Relaxed structures: LiZnP

In LiZnP, every P atom was replaced by N or As. Each began in the structure of LiZnP, and the atoms and the lattice relaxed within its symmetry.

LiZnP (F-43m), relaxed in PBEsol (Quantum ESPRESSO):
{"group": "F-43m", "cell": {"a": 5.661}, "sites": [["Li", "4d", 0.25, 0.25, 0.75], ["P", "4a", 0, 0, 0], ["Zn", "4c", 0.25, 0.25, 0.25]]}

LiZnN (F-43m), relaxed in PBEsol (Quantum ESPRESSO):
{"group": "F-43m", "cell": {"a": 4.85}, "sites": [["Li", "4d", 0.25, 0.25, 0.75], ["N", "4a", 0, 0, 0], ["Zn", "4c", 0.25, 0.25, 0.25]]}

LiZnAs (F-43m), held on the lattice of LiZnP, relaxed in PBEsol (Quantum ESPRESSO):
{"group": "F-43m", "cell": {"a": 5.661}, "sites": [["As", "4a", 0, 0, 0], ["Li", "4d", 0.25, 0.25, 0.75], ["Zn", "4c", 0.25, 0.25, 0.25]]}

LiZnAs (F-43m), held on the lattice of LiZnP, relaxed in LDA (VASP):
{"group": "F-43m", "cell": {"a": 5.61}, "sites": [["As", "4a", 0, 0, 0], ["Li", "4d", 0.25, 0.25, 0.75], ["Zn", "4c", 0.25, 0.25, 0.25]]}
